Computed properties of TaWMo3P5 (P3m1)

The starting structure is that of MoP (P-6m2), with 1/5 of the Mo replaced by W and 1/5 of the Mo replaced by Ta in one ordered arrangement.

How was it computed?
PBEsol: plane-wave DFT (VASP), gave the structure
PET-MAD-S 1.6: machine-learned potential, relaxed for itself

Computing times, on virtual CPUs of a shared server
Method | k-points | One run
PBEsol (VASP) | 11×11×2 | 3.2 min on 1 CPU
PET-MAD-S 1.6 | n/a | under 1 s on 1 CPU
One run is the wall time to compute the 10-atom cell from scratch, at fixed geometry with those k-points, plus any analysis of its bands, orbitals and charges, which differs between methods.

The density of states is a broadened average over interpolated bands, and can be 20% or more from the value at the Fermi level itself. The formation energy's elemental references include orthorhombic P. The k-mesh alone can make changes of about 3% in the density of states, so its trend here is hardly resolved.

Where are the atoms?
The crystal is trigonal, P3m1 (No. 156), with a = 3.221 Å, c = 16.054 Å. Its sites are P 1b (1/3, 2/3, 0.0949), 1b (1/3, 2/3, 0.3045), 1b (1/3, 2/3, 0.5028), 1b (1/3, 2/3, 0.7003), 1b (1/3, 2/3, 0.8977); Mo 1a (0, 0, 0.9960), 1a (0, 0, 0.6016), 1a (0, 0, 0.7989); Ta 1a (0, 0, 0.1995); W 1a (0, 0, 0.4039).

What does the calculation predict?
Property | PBEsol | PET-MAD-S 1.6
Formation energy (eV/atom) | −0.746 | −0.691
Volume per atom (Å³) | 14.43 | 14.70
Bulk modulus (GPa) | n/a | 201
Density of states at E_F (states/eV per atom) | 0.39 | n/a

It has no band gap in PBEsol.

What is known of its stability?
At 0 K, PET-MAD-S 1.6 finds no imaginary vibration in a supercell of 40 atoms.